Relaxed structures: MgHf2C

The crystal structure of MgHf2C was changed from P63/mmc to R-3m or R3m. The composition was held, and the atoms and the lattice relaxed within each structure's symmetry.

MgHf2C (P63/mmc), relaxed in SCAN (VASP):
{"group": "P6_3/mmc", "cell": {"a": 3.258, "c": 15.56}, "sites": [["C", "2a", 0, 0, 0], ["Hf", "4f", "1/3", "2/3", 0.5785], ["Mg", "2c", "1/3", "2/3", 0.25]]}

MgHf2C (P63/mmc), relaxed in MS-B86bl (VASP):
{"group": "P6_3/mmc", "cell": {"a": 3.276, "c": 15.707}, "sites": [["C", "2a", 0, 0, 0], ["Hf", "4f", "1/3", "2/3", 0.5781], ["Mg", "2c", "1/3", "2/3", 0.25]]}

MgHf2C (P63/mmc), relaxed in optB88-vdW (SIESTA):
{"group": "P6_3/mmc", "cell": {"a": 3.281, "c": 15.607}, "sites": [["C", "2a", 0, 0, 0], ["Hf", "4f", "1/3", "2/3", 0.5795], ["Mg", "2c", "1/3", "2/3", 0.25]]}

MgHf2C (R-3m), relaxed in optB88-vdW (SIESTA):
{"group": "R-3m", "cell": {"a": 3.276, "c": 23.22}, "sites": [["C", "3b", 0, 0, 0.5], ["Hf", "6c", 0, 0, 0.2202], ["Mg", "3a", 0, 0, 0]]}

MgHf2C (R3m), relaxed in SCAN (VASP):
{"group": "R3m", "cell": {"a": 3.256, "c": 23.351}, "sites": [["C", "3a", 0, 0, 0.8329], ["Hf", "3a", 0, 0, 0.2189], ["Hf", "3a", 0, 0, 0.4479], ["Mg", "3a", 0, 0, 0.0001]]}

MgHf2C (R3m), relaxed in MS-B86bl (VASP):
{"group": "R3m", "cell": {"a": 3.275, "c": 23.566}, "sites": [["C", "3a", 0, 0, 0.167], ["Hf", "3a", 0, 0, 0.5518], ["Hf", "3a", 0, 0, 0.7814], ["Mg", "3a", 0, 0, 0]]}

MgHf2C (R3m), relaxed in optB88-vdW (SIESTA):
{"group": "R3m", "cell": {"a": 3.28, "c": 23.42}, "sites": [["C", "3a", 0, 0, 0.1671], ["Hf", "3a", 0, 0, 0.5527], ["Hf", "3a", 0, 0, 0.7805], ["Mg", "3a", 0, 0, 0]]}
